Cubic LiScCo4Se8 from first principles

This crystal was derived from LiInCo4Se8 (F-43m; itself made from NiCo2S4 by substitution) by replacing In by Sc.

Our DFT code relaxed the cell in PBEsol, with our DFT code's soft PAW datasets, plane waves to 420 eV, Gaussian smearing of 0.02 eV. That geometry also served for the hybrid HSE06 (our DFT code). A copy was also relaxed with RPBE+U (VASP; U = 3.32 eV on Co d).

Computing times, on virtual CPUs of a shared Intel Xeon (Granite Rapids) server
Method | k-points | One run
PBEsol (our DFT code) | 4×4×4 | 66 s on 1 CPU
RPBE+U (VASP) | 4×4×4 | not given
r2SCAN (our DFT code) | 4×4×4 | 43 s on 1 CPU
HSE06 (our DFT code) | 3×3×3 | 3.5 min on 2 CPUs
One run is the wall time to compute the 14-atom cell from scratch, at fixed geometry with those k-points, plus any analysis of its bands, orbitals and charges, which differs between methods.

The HSE06 k-mesh misses a band edge, which was reached by a step of 0.34 eV along the PBEsol bands. The properties listed below are for a state with no moment on Co.

The crystal is cubic (F-43m). Its primitive cell in POSCAR format:
LiScCo4Se8
1.0
0 5.0921 5.0921
5.0921 0 5.0921
5.0921 5.0921 0
Li Co Se Sc
1 4 8 1
Direct
0.75 0.75 0.75
0.8674 0.3775 0.3775
0.3775 0.3775 0.3775
0.3775 0.8674 0.3775
0.3775 0.3775 0.8674
0.1798 0.6067 0.6067
0.1426 0.1426 0.1426
0.1426 0.5722 0.1426
0.1426 0.1426 0.5722
0.6067 0.1798 0.6067
0.6067 0.6067 0.1798
0.5722 0.1426 0.1426
0.6067 0.6067 0.6067
0 0 0

Property | Method and value
Band gap (eV) | PBEsol gives 0.55, HSE06 gives 1.67, RPBE+U gives 0.98
Formation energy (eV/atom) | PBEsol gives −0.563
Volume per atom (Å³) | PBEsol gives 18.86, RPBE+U gives 20.62
Bulk modulus (GPa) | PBEsol gives 82
Harmonic-mean electron mass (m_e) | PBEsol gives 0.466

In PBEsol the gap is direct; the valence edge is mainly Co d; the conduction edge is mainly Co d. r2SCAN in our DFT code disagrees on the harmonic-mean electron mass, giving 0.738 m_e.

At 0 K, PBEsol finds no imaginary vibration at the zone centre.